Computed properties of KScHf2O6 (Amm2)

KScHf2O6 was modelled from KLaHf2O6 (Cm; itself made from BaTiO3 by substitution) by replacing La by Sc.

Structure relaxed by PBEsol in the program VASP. Also run on that structure: r2SCAN+rVV10 (VASP). Relaxed separately: the machine-learned potential MACE-MPA-0.

Computing times, on virtual CPUs of a shared server
Method | k-points | One run
PBEsol (VASP) | 6×6×3 | 2 min on 1 CPU
r2SCAN+rVV10 (VASP) | 6×6×3 | 4.3 min on 2 CPUs
MACE-MPA-0 | n/a | under 1 s on 1 CPU
One run is the wall time to compute the 10-atom cell from scratch, at fixed geometry with those k-points, plus any analysis of its bands, orbitals and charges, which differs between methods.

A machine-learned potential finds that this structure, once disturbed, distorts and gains at least 61 meV per atom.

The crystal is orthorhombic (Amm2). Its primitive cell in extended XYZ format, in Å:
10
Lattice="2.9521 -2.8212 0.0059 2.9521 2.8212 0.0059 -0.0163 0 8.1304" pbc="T T T"
O 1.69 1.535 2.311
O 1.69 -1.535 2.311
O 3.175 0 4.048
O 1.684 1.535 5.779
O 1.684 -1.535 5.779
O 2.971 0 8.113
K 5.847 0 8.119
Sc 5.132 0 4.052
Hf 2.949 0 2.008
Hf 2.941 0 6.087

Sc has 5 O at 1.96 to 2.21 Å.

At 0 K, MACE-MPA-0 finds it unstable, with imaginary vibration in a supercell of 40 atoms (down to 163i cm⁻¹).

Property | Method and value
Band gap (eV) | PBEsol gives 3.46, r2SCAN+rVV10 gives 3.97
Formation energy (eV/atom) | PBEsol gives −3.223
Volume per atom (Å³) | PBEsol gives 13.54, MACE-MPA-0 gives 14.07
Bulk modulus (GPa) | MACE-MPA-0 gives 133
Harmonic-mean hole mass (m_e) | PBEsol gives 1.75

In PBEsol the gap is indirect; the valence edge is mainly O p; the conduction edge is mainly Sc d and Hf d.